Relaxed structures: Ba2WO3F4

In Ba2WO3F4, one O atom in 12 (site 3 of 3) was replaced by As, Se or Br. All runs used one cell of 40 atoms, in which the atoms and the lattice relaxed.

Ba2WO3F4 (Cc), relaxed in r2SCAN+D3(BJ):
{"group": "Cc", "cell": {"a": 11.426, "b": 9.399, "c": 7.168, "beta": 126.11}, "sites": [["Ba", "4a", 0.0012, 0.118, 0.0009], ["Ba", "4a", 0.2086, 0.3251, 0.6722], ["F", "4a", 0.0032, 0.1509, 0.379], ["F", "4a", 0.1892, 0.0834, 0.893], ["F", "4a", 0.3207, 0.4621, 0.0581], ["F", "4a", 0.4633, 0.1669, 0.1923], ["O", "4a", 0.0608, 0.4079, 0.1789], ["O", "4a", 0.2845, 0.1841, 0.3924], ["O", "4a", 0.3689, 0.0618, 0.7929], ["W", "4a", 0.3842, 0.031, 0.549]]}

As substituting for O (site 3 of 3) in Ba2WO3F4 (Cc), 1 in 12, spin-polarized, relaxed in HSE06:
40
Lattice="-1.5531 -4.6602 -5.9271 -1.6395 4.7703 -5.9943 11.9917 -0.0945 0.004" pbc="T T T"
F 6.466 -0.205 -11.603
O 0.048 -0.67 -10.279
F -2.477 -0.669 -9.603
F 7.32 1.422 -9.537
Ba 6.642 -1.06 -8.905
W -0.781 0.355 -8.863
F 4.293 0.299 -8.693
O 0.585 0.957 -7.983
Ba 2.402 -1.643 -7.881
F -0.596 -1.421 -7.86
F 5.149 3.194 -7.783
As 9.517 1.167 -7.189
F 4.883 -1.434 -6.682
O 2.3 2.946 -6.686
F -0.656 3.457 -6.558
F 1.267 -3.896 -6.491
O 8.24 -1.819 -6.533
F 6.965 0.544 -6.288
Ba 4.392 1.111 -5.996
Ba -1.465 -3.591 -5.835
W 2.754 4.385 -5.793
F 2.043 -0.291 -5.66
W 8.646 -0.458 -5.511
O 4.258 3.852 -5.094
Ba 6.05 -3.118 -4.947
O 10.199 -0.988 -4.907
Ba 0.249 1.648 -4.928
F 3.216 -3.222 -4.839
F 9.039 1.322 -4.387
O 7.462 -0.714 -4.046
O 0.435 -3.012 -3.816
F 2.843 1.382 -3.673
O 5.986 1.658 -3.656
F 4.929 -0.876 -3.622
Ba 2.26 -1.083 -2.922
W 6.422 0.255 -2.707
F -0.126 0.337 -2.619
Ba 9.601 -1.121 -2.19
O 7.809 0.88 -1.841
O 5.163 0.508 -1.351

As substituting for O (site 3 of 3) in Ba2WO3F4 (Cc), 1 in 12, spin-polarized, relaxed in PBEsol:
40
Lattice="-1.5134 -4.5792 -5.8537 -1.635 4.6974 -5.9184 11.8715 -0.1385 -0.0084" pbc="T T T"
F 6.403 -0.202 -11.434
O 0.037 -0.714 -10.129
F -2.493 -0.668 -9.468
F 7.328 1.403 -9.381
Ba 6.598 -1.054 -8.776
W -0.808 0.333 -8.721
F 4.252 0.298 -8.592
Ba 2.398 -1.59 -7.843
O 0.595 0.92 -7.844
F -0.634 -1.433 -7.71
F 5.072 3.116 -7.689
As 9.41 1.191 -7.103
F 4.836 -1.437 -6.63
O 2.266 2.844 -6.625
O 8.215 -1.866 -6.485
F -0.712 3.329 -6.466
F 1.226 -3.863 -6.418
F 6.895 0.487 -6.257
Ba 4.35 1.081 -5.928
Ba -1.426 -3.508 -5.747
W 2.692 4.299 -5.71
F 2.042 -0.331 -5.599
W 8.607 -0.476 -5.468
O 4.225 3.778 -5.018
Ba 6.005 -3.089 -4.918
O 10.186 -0.995 -4.864
Ba 0.259 1.537 -4.901
F 3.181 -3.159 -4.76
F 8.993 1.273 -4.285
O 7.403 -0.748 -4.016
O 0.462 -2.958 -3.802
F 2.814 1.345 -3.652
O 5.936 1.659 -3.666
F 4.865 -0.879 -3.632
Ba 2.255 -1.098 -2.882
W 6.347 0.241 -2.697
F -0.081 0.32 -2.576
Ba 9.519 -1.056 -2.184
O 7.738 0.876 -1.807
O 5.073 0.51 -1.357

As substituting for O (site 3 of 3) in Ba2WO3F4 (Cc), 1 in 12, spin-polarized, relaxed in r2SCAN:
40
Lattice="-1.5095 -4.6534 -5.8905 -1.6064 4.7691 -5.9585 11.8695 -0.1093 -0.0404" pbc="T T T"
F 6.432 -0.249 -11.531
O 0.084 -0.68 -10.223
F -2.457 -0.647 -9.567
F 7.203 1.459 -9.534
Ba 6.618 -1.072 -8.861
W -0.742 0.355 -8.812
F 4.247 0.301 -8.623
Ba 2.391 -1.624 -7.856
O 0.642 0.937 -7.927
F -0.584 -1.44 -7.823
F 5.086 3.183 -7.788
As 9.439 1.146 -7.195
F 4.866 -1.463 -6.673
O 2.296 2.935 -6.674
F 1.241 -3.912 -6.478
O 8.216 -1.86 -6.521
F -0.681 3.417 -6.543
F 6.917 0.506 -6.305
Ba 4.362 1.098 -5.98
Ba -1.424 -3.579 -5.806
W 2.743 4.383 -5.777
F 2.018 -0.321 -5.61
W 8.621 -0.477 -5.511
O 4.264 3.863 -5.083
Ba 6.052 -3.116 -4.905
O 10.188 -0.999 -4.91
Ba 0.24 1.626 -4.892
F 3.191 -3.206 -4.827
F 9.036 1.302 -4.361
O 7.425 -0.708 -4.054
O 0.46 -3.003 -3.817
F 4.878 -0.836 -3.688
F 2.81 1.399 -3.692
O 5.962 1.689 -3.68
Ba 2.258 -1.082 -2.924
W 6.367 0.269 -2.725
F -0.101 0.354 -2.581
Ba 9.527 -1.12 -2.194
O 7.754 0.879 -1.831
O 5.088 0.518 -1.386

As substituting for O (site 3 of 3) in Ba2WO3F4 (Cc), 1 in 12, spin-polarized, relaxed in r2SCAN+D3(BJ):
40
Lattice="-1.4913 -4.634 -5.867 -1.597 4.7463 -5.9298 11.8126 -0.1205 -0.0531" pbc="T T T"
O 0.098 -0.699 -10.175
F -2.446 -0.651 -9.52
F 7.161 1.453 -9.505
Ba 6.598 -1.077 -8.829
W -0.731 0.344 -8.772
F 4.222 0.298 -8.584
O 0.659 0.922 -7.89
Ba 2.382 -1.616 -7.833
F -0.578 -1.449 -7.777
F 5.06 3.159 -7.764
As 9.408 1.143 -7.176
F 4.852 -1.468 -6.651
O 2.29 2.907 -6.652
F 1.236 -3.904 -6.453
O 8.196 -1.867 -6.511
F -0.677 3.391 -6.508
F 6.895 0.501 -6.302
Ba 4.345 1.084 -5.963
Ba -1.409 -3.559 -5.788
W 2.732 4.355 -5.753
F 2.005 -0.343 -5.582
F 7.898 4.362 -5.613
W 8.597 -0.482 -5.501
O 4.257 3.841 -5.067
Ba 6.039 -3.112 -4.887
O 10.164 -1.004 -4.898
Ba 0.238 1.598 -4.868
F 3.186 -3.195 -4.805
F 9.014 1.29 -4.344
O 7.395 -0.71 -4.051
O 0.469 -2.993 -3.812
F 4.853 -0.832 -3.694
F 2.796 1.388 -3.685
O 5.942 1.691 -3.682
Ba 2.256 -1.087 -2.919
W 6.337 0.269 -2.726
F -0.1 0.352 -2.561
Ba 9.478 -1.12 -2.188
O 7.722 0.874 -1.826
O 5.055 0.518 -1.393

Se substituting for O (site 3 of 3) in Ba2WO3F4 (Cc), 1 in 12, relaxed in HSE06:
40
Lattice="-1.5539 -4.6798 -5.9415 -1.5621 4.744 -5.9899 11.9699 -0.0109 -0.0712" pbc="T T T"
O 0.088 -0.642 -10.331
O -1.211 1.742 -9.781
F 7.155 1.399 -9.66
F -2.424 -0.707 -9.629
Ba 6.674 -1.067 -8.953
W -0.734 0.317 -8.896
F 4.323 0.293 -8.716
O 0.735 0.874 -8.159
Ba 2.446 -1.612 -7.936
F -0.582 -1.453 -7.896
F 5.216 3.18 -7.834
Se 9.787 1.16 -7.118
F 4.971 -1.398 -6.698
O 2.378 2.995 -6.718
O 8.189 -1.682 -6.618
F -0.442 3.549 -6.593
F 1.306 -3.799 -6.513
F 7.031 0.744 -6.348
Ba 4.421 1.129 -6.021
Ba -1.499 -3.624 -5.936
W 2.824 4.431 -5.822
F 8.132 4.42 -5.795
F 2.068 -0.263 -5.7
W 8.621 -0.358 -5.556
O 4.31 3.879 -5.099
Ba 6.098 -3.108 -4.977
F 3.23 -3.176 -4.879
O 10.092 -1.018 -4.892
Ba 0.301 1.681 -4.927
F 8.956 1.381 -4.442
O 7.427 -0.677 -4.131
F 2.854 1.407 -3.696
O 6.009 1.703 -3.666
F 4.927 -0.827 -3.641
Ba 2.267 -1.092 -2.986
W 6.435 0.285 -2.736
F -0.163 0.306 -2.647
Ba 9.553 -1.306 -2.222
O 7.852 0.861 -1.893
O 5.2 0.562 -1.368

Se substituting for O (site 3 of 3) in Ba2WO3F4 (Cc), 1 in 12, relaxed in PBEsol:
40
Lattice="-1.5069 -4.6008 -5.8777 -1.5451 4.6833 -5.9331 11.822 -0.0484 -0.0962" pbc="T T T"
O 0.109 -0.682 -10.203
F 7.119 1.399 -9.601
F -2.409 -0.713 -9.546
Ba 6.621 -1.052 -8.865
W -0.729 0.3 -8.784
F 4.293 0.299 -8.639
O 0.759 0.854 -8.036
Ba 2.444 -1.562 -7.897
F -0.606 -1.448 -7.757
F 5.148 3.123 -7.766
Se 9.618 1.158 -7.11
F 4.917 -1.399 -6.661
O 2.34 2.915 -6.68
O 8.133 -1.746 -6.58
F -0.453 3.477 -6.526
F 1.284 -3.733 -6.431
F 6.935 0.686 -6.312
Ba 4.365 1.108 -5.967
Ba -1.457 -3.551 -5.841
W 2.774 4.362 -5.762
F 8.008 4.328 -5.74
F 2.053 -0.285 -5.647
W 8.552 -0.382 -5.536
O 4.292 3.813 -5.061
Ba 6.061 -3.089 -4.96
O 10.07 -1.003 -4.891
Ba 0.283 1.601 -4.916
F 3.21 -3.121 -4.795
F 8.9 1.35 -4.393
O 7.368 -0.704 -4.103
O 0.371 -2.948 -3.772
F 4.861 -0.825 -3.655
F 2.818 1.38 -3.674
O 5.947 1.707 -3.685
Ba 2.247 -1.091 -2.952
W 6.353 0.279 -2.731
F -0.144 0.299 -2.615
Ba 9.46 -1.227 -2.251
O 7.781 0.867 -1.877
O 5.112 0.573 -1.372

Se substituting for O (site 3 of 3) in Ba2WO3F4 (Cc), 1 in 12, relaxed in r2SCAN:
40
Lattice="-1.4948 -4.6649 -5.9187 -1.5421 4.7444 -5.9688 11.831 -0.0608 -0.1144" pbc="T T T"
O 0.127 -0.672 -10.302
O -1.151 1.736 -9.776
F 7.113 1.428 -9.68
F -2.394 -0.714 -9.642
Ba 6.663 -1.072 -8.942
W -0.691 0.3 -8.874
F 4.297 0.295 -8.678
O 0.782 0.85 -8.115
Ba 2.444 -1.607 -7.926
F -0.568 -1.474 -7.87
F 5.151 3.167 -7.836
Se 9.619 1.078 -7.22
F 4.933 -1.434 -6.71
O 2.347 2.967 -6.727
O 8.145 -1.774 -6.58
F -0.499 3.514 -6.589
F 1.288 -3.828 -6.522
F 6.96 0.68 -6.328
Ba 4.372 1.105 -6.014
Ba -1.438 -3.593 -5.89
W 2.792 4.409 -5.823
F 2.027 -0.304 -5.667
F 8.011 4.353 -5.745
W 8.58 -0.404 -5.563
O 4.295 3.868 -5.106
Ba 6.07 -3.122 -4.965
F 3.204 -3.176 -4.877
O 10.097 -1.013 -4.924
Ba 0.238 1.641 -4.924
F 8.961 1.354 -4.451
O 7.403 -0.695 -4.12
F 4.878 -0.814 -3.701
F 2.815 1.409 -3.72
O 5.972 1.709 -3.698
Ba 2.248 -1.087 -2.985
W 6.379 0.283 -2.752
F -0.159 0.329 -2.615
Ba 9.488 -1.278 -2.233
O 7.797 0.861 -1.893
O 5.128 0.557 -1.396

Se substituting for O (site 3 of 3) in Ba2WO3F4 (Cc), 1 in 12, relaxed in r2SCAN+D3(BJ):
40
Lattice="-1.4713 -4.6467 -5.8932 -1.53 4.7274 -5.9413 11.7613 -0.0754 -0.1317" pbc="T T T"
O 0.147 -0.688 -10.254
F 7.09 1.427 -9.652
O -1.128 1.726 -9.742
F -2.371 -0.723 -9.605
Ba 6.644 -1.073 -8.916
W -0.674 0.292 -8.836
F 4.277 0.296 -8.64
O 0.796 0.844 -8.072
Ba 2.437 -1.603 -7.902
F -0.553 -1.475 -7.819
F 5.126 3.149 -7.808
Se 9.554 1.059 -7.223
F 4.914 -1.44 -6.692
O 2.335 2.944 -6.708
O 8.117 -1.795 -6.563
F -0.514 3.496 -6.567
F 1.285 -3.82 -6.498
F 6.926 0.664 -6.311
Ba 4.348 1.093 -6
Ba -1.417 -3.569 -5.865
W 2.779 4.385 -5.802
F 7.955 4.315 -5.714
W 8.548 -0.417 -5.554
F 2.01 -0.325 -5.642
O 4.286 3.847 -5.093
Ba 6.046 -3.119 -4.95
F 3.197 -3.169 -4.854
O 10.074 -1.013 -4.923
Ba 0.227 1.62 -4.913
F 8.937 1.341 -4.442
O 7.374 -0.703 -4.111
F 4.851 -0.813 -3.706
F 2.799 1.4 -3.716
O 5.947 1.706 -3.701
Ba 2.236 -1.084 -2.981
W 6.346 0.281 -2.753
F -0.156 0.343 -2.601
Ba 9.445 -1.268 -2.23
O 7.763 0.858 -1.891
O 5.094 0.556 -1.402

Br substituting for O (site 3 of 3) in Ba2WO3F4 (Cc), 1 in 12, spin-polarized, relaxed in HSE06:
40
Lattice="-1.6149 -4.6189 -5.9871 -1.6019 4.6622 -6.0258 12.1945 0.0181 -0.0303" pbc="T T T"
O 0.121 -0.597 -10.377
O -1.463 1.606 -9.852
F 7.387 1.366 -9.673
F -2.531 -0.88 -9.587
Ba 6.732 -1.026 -8.987
W -0.869 0.217 -8.917
F 4.373 0.285 -8.773
Ba 2.343 -1.519 -8.054
O 0.614 0.726 -8.077
F -0.646 -1.613 -7.919
F 5.327 3.117 -7.871
Br 10.08 1.313 -6.974
O 8.292 -1.52 -6.715
F 5.216 -1.304 -6.689
O 2.449 2.957 -6.74
F -0.353 3.501 -6.557
F 1.392 -3.69 -6.544
F 7.233 0.908 -6.501
Ba 4.499 1.125 -6.059
Ba -1.494 -3.541 -5.991
F 8.264 4.458 -5.88
W 2.87 4.384 -5.803
F 2.199 -0.285 -5.739
W 8.616 -0.263 -5.547
Ba 6.133 -3.116 -5.067
O 4.381 3.832 -5.112
F 3.303 -3.082 -4.853
O 10.127 -0.855 -4.912
Ba 0.494 1.631 -4.9
F 8.871 1.481 -4.52
O 7.452 -0.702 -4.205
F 2.907 1.339 -3.704
O 6.048 1.654 -3.694
F 5.012 -0.875 -3.542
Ba 2.306 -1.229 -2.974
F -0.137 0.163 -2.7
W 6.485 0.282 -2.705
Ba 9.73 -1.255 -2.251
O 7.979 0.853 -1.987
O 5.361 0.631 -1.303

Br substituting for O (site 3 of 3) in Ba2WO3F4 (Cc), 1 in 12, spin-polarized, relaxed in PBEsol:
40
Lattice="-1.541 -4.5584 -5.8974 -1.5804 4.5991 -5.9202 12.0927 -0.0503 -0.0989" pbc="T T T"
O 0.216 -0.671 -10.139
O -1.254 1.613 -9.698
F 7.467 1.326 -9.568
F -2.474 -0.788 -9.449
Ba 6.704 -1.053 -8.922
W -0.77 0.163 -8.796
F 4.391 0.277 -8.708
Ba 2.516 -1.529 -7.969
O 0.635 0.715 -7.847
F 5.25 3.006 -7.79
F -0.755 -1.543 -7.686
Br 9.944 1.259 -7.013
O 8.242 -1.638 -6.679
F 5.075 -1.354 -6.708
O 2.397 2.807 -6.625
F 1.404 -3.661 -6.408
F 7.16 0.801 -6.445
F -0.363 3.433 -6.418
Ba 4.473 1.095 -5.98
Ba -1.46 -3.501 -5.848
F 8.215 4.308 -5.77
F 2.233 -0.347 -5.66
W 2.875 4.303 -5.74
W 8.607 -0.332 -5.55
Ba 6.102 -3.084 -5.078
O 4.409 3.733 -5.073
O 10.163 -0.907 -4.951
Ba 0.515 1.508 -4.949
F 3.334 -3.074 -4.711
F 8.883 1.396 -4.473
O 7.48 -0.761 -4.159
F 4.965 -0.875 -3.656
O 6.035 1.64 -3.727
F 2.884 1.314 -3.636
Ba 2.348 -1.198 -2.902
W 6.447 0.235 -2.737
F -0.117 0.174 -2.642
Ba 9.653 -1.177 -2.295
O 7.922 0.817 -1.919
O 5.261 0.581 -1.354

Br substituting for O (site 3 of 3) in Ba2WO3F4 (Cc), 1 in 12, spin-polarized, relaxed in r2SCAN:
40
Lattice="-1.5446 -4.621 -5.9367 -1.5628 4.6701 -5.9712 12.0546 -0.0231 -0.1038" pbc="T T T"
O 0.195 -0.612 -10.283
O -1.334 1.627 -9.786
F 7.289 1.392 -9.703
F 9.561 -0.838 -9.623
Ba 6.707 -1.048 -8.996
W -0.783 0.207 -8.853
F 4.358 0.31 -8.712
Ba 2.43 -1.538 -7.972
O 0.682 0.708 -7.975
F -0.631 -1.63 -7.869
F 5.27 3.104 -7.86
Br 9.981 1.28 -7.026
O 8.247 -1.603 -6.714
F 5.108 -1.363 -6.724
O 2.433 2.918 -6.712
F 1.386 -3.735 -6.533
F 7.171 0.841 -6.518
F -0.345 3.483 -6.479
Ba 4.471 1.108 -6.032
Ba -1.437 -3.544 -5.937
W 2.867 4.371 -5.787
F 8.174 4.35 -5.822
F 2.175 -0.329 -5.645
W 8.593 -0.312 -5.572
Ba 6.126 -3.119 -5.053
O 4.395 3.831 -5.104
O 10.127 -0.89 -4.951
Ba 0.481 1.605 -4.851
F 3.298 -3.092 -4.838
F 8.864 1.431 -4.519
O 7.435 -0.72 -4.209
F 2.904 1.358 -3.692
O 6.036 1.679 -3.728
F 4.966 -0.843 -3.644
Ba 2.314 -1.219 -2.959
W 6.439 0.282 -2.739
F -0.138 0.171 -2.633
Ba 9.618 -1.272 -2.282
O 7.927 0.842 -1.976
O 5.282 0.613 -1.356

Br substituting for O (site 3 of 3) in Ba2WO3F4 (Cc), 1 in 12, spin-polarized, relaxed in r2SCAN+D3(BJ):
40
Lattice="-1.5272 -4.6018 -5.9112 -1.553 4.6536 -5.9458 11.9829 -0.033 -0.1122" pbc="T T T"
O 0.201 -0.621 -10.236
F 7.241 1.391 -9.686
O -1.32 1.626 -9.75
F 9.494 -0.843 -9.588
Ba 6.674 -1.049 -8.967
W -0.776 0.207 -8.812
F 4.329 0.316 -8.672
Ba 2.421 -1.53 -7.94
O 0.688 0.705 -7.933
F -0.628 -1.629 -7.832
F 5.238 3.088 -7.834
Br 9.924 1.283 -7.009
O 8.218 -1.618 -6.697
F 5.078 -1.368 -6.704
O 2.42 2.897 -6.693
F 1.376 -3.72 -6.506
F 7.133 0.828 -6.504
F -0.342 3.469 -6.445
Ba 4.445 1.097 -6.008
Ba -1.427 -3.526 -5.913
W 2.849 4.349 -5.767
F 8.116 4.306 -5.796
F 2.151 -0.344 -5.611
W 8.562 -0.32 -5.563
O 4.38 3.812 -5.089
Ba 6.104 -3.114 -5.034
O 10.101 -0.889 -4.947
F 3.286 -3.082 -4.813
Ba 0.464 1.585 -4.824
F 8.84 1.418 -4.497
O 7.405 -0.722 -4.198
F 4.936 -0.835 -3.651
F 2.89 1.35 -3.679
O 6.012 1.682 -3.726
Ba 2.303 -1.216 -2.952
W 6.406 0.283 -2.737
F -0.143 0.17 -2.613
Ba 9.561 -1.269 -2.282
O 7.89 0.841 -1.967
O 5.246 0.614 -1.36
